Relaxed structures: Bi2O2Te

In Bi2O2Te, one Bi atom in 10 was replaced by Sn or Pb. All runs used one cell of 25 atoms, in which the atoms and the lattice relaxed.

Sn substituting for Bi in Bi2O2Te (I4/mmm), 1 in 10, relaxed in r2SCAN:
{"group": "I4", "cell": {"a": 8.878, "c": 13.033}, "sites": [["Bi", "2a", 0, 0, 0.7455], ["Bi", "8c", 0.0959, 0.299, 0.2466], ["Bi", "8c", 0.1037, 0.3005, 0.5589], ["O", "4b", 0, 0.5, 0.1491], ["O", "8c", 0.0975, 0.8009, 0.6497], ["O", "8c", 0.0986, 0.7999, 0.15], ["Sn", "2a", 0, 0, 0.0602], ["Te", "2a", 0, 0, 0.3952], ["Te", "8c", 0.1019, 0.3078, 0.895]]}

Sn substituting for Bi in Bi2O2Te (I4/mmm), 1 in 10, relaxed in PBEsol:
{"group": "I4", "cell": {"a": 8.829, "c": 12.789}, "sites": [["Bi", "2a", 0, 0, 0.7491], ["Bi", "8c", 0.0973, 0.2988, 0.247], ["Bi", "8c", 0.1032, 0.2999, 0.5554], ["O", "4b", 0, 0.5, 0.1491], ["O", "8c", 0.0981, 0.8007, 0.6506], ["O", "8c", 0.0986, 0.8012, 0.1492], ["Sn", "2a", 0, 0, 0.0563], ["Te", "2a", 0, 0, 0.3984], ["Te", "8c", 0.1009, 0.3062, 0.8973]]}

Pb substituting for Bi in Bi2O2Te (I4/mmm), 1 in 10, relaxed in r2SCAN:
{"group": "I4", "cell": {"a": 8.912, "c": 13.105}, "sites": [["Bi", "2a", 0, 0, 0.7423], ["Bi", "8c", 0.0967, 0.2965, 0.2443], ["Bi", "8c", 0.1017, 0.3013, 0.5597], ["O", "4b", 0, 0.5, 0.1481], ["O", "8c", 0.0959, 0.8009, 0.6505], ["O", "8c", 0.1042, 0.7924, 0.1534], ["Pb", "2a", 0, 0, 0.0447], ["Te", "2a", 0, 0, 0.3911], ["Te", "8c", 0.1014, 0.307, 0.8986]]}
